Crystal record: CuAg2NbS3Te (Cm)

This crystal was modelled from Cu3NbS3Te (R3m) by replacing 66.7% of the Cu by Ag in an ordered pattern.

How was it computed?
Structure relaxed by HSE06 in the program VASP. Relaxed separately: r2SCAN (VASP) and the machine-learned potential PET-OMAD-S.

Computing times, on virtual CPUs of a shared AMD EPYC server
Method | k-points | One run
HSE06 (VASP) | 2×2×2 | not given
r2SCAN (VASP) | 5×5×5 | not given
PET-OMAD-S | n/a | under 1 s on 1 CPU
PBEsol+DMFT (w2dynamics) | 6×6×6 | 11 min on 8 CPUs
One run is the wall time to compute the 8-atom cell from scratch, at fixed geometry with those k-points, plus any analysis of its bands, orbitals and charges, which differs between methods. Semilocal runs correct the energies, forces and stresses of HSE06 (VASP) for a coarse k-mesh, and a single run's time leaves them out. DMFT's k-points and times are for primitive cells, which can have fewer atoms, and one run covers its bands and all the iterations of its loop.

Spin-orbit coupling is left out of the properties listed below, though the crystal holds Te. The formation energy's elemental references include the S8 molecule. The HSE06 k-mesh is coarse, which can put its gap about 0.1 eV off.

Where are the atoms?
The crystal is monoclinic (Cm). Its primitive cell in extended XYZ format, in Å:
8
Lattice="-0.0145 -3.3781 5.1298 -4.1521 -3.1458 -2.3972 4.4353 -3.3781 -2.5775" pbc="T T T"
S 2.583 -7.698 1.491
S -2.222 -7.381 1.739
S 0.395 -7.381 -2.794
Cu -2.062 -3.23 -1.191
Ag 2.263 -3.375 -1.25
Ag 0.049 -3.375 2.585
Nb 0.052 -1.669 0.03
Te -0.014 -4.353 -0.008

What does the calculation predict?
Property | HSE06 | r2SCAN | PET-OMAD-S
Band gap (eV) | 2.24 | 1.53 | n/a
Formation energy (eV/atom) | −0.593 | −0.575 | −0.457
Volume per atom (Å³) | 26.95 | 26.12 | 24.90
Bulk modulus (GPa) | 26 | 30 | 32
Harmonic-mean electron mass (m_e) | n/a | 1.200 | n/a

In HSE06 the gap is indirect; the conduction edge is mainly Nb d. Dynamical mean-field theory (PBEsol+DMFT in w2dynamics; U = 3 eV and J = 0.48 eV on Nb d; a static U of 3 eV on S p and 2 eV on Te p) describes the paramagnet at 600 K. Such results depend on U and J, and a gap is typically 0.6 eV off. The paramagnet is an insulator, whose states are 3% Nb d just below the gap and 57% just above. It has a gap of about 1.4 eV and no large unscreened d moment.

What is known of its stability?
At 0 K, PBEsol in the program VASP finds no imaginary vibration at the zone centre. Its HSE06 energy of mixing from Cu3NbS3Te and Ag3NbS3Te in the R3m structure is −7 meV/atom.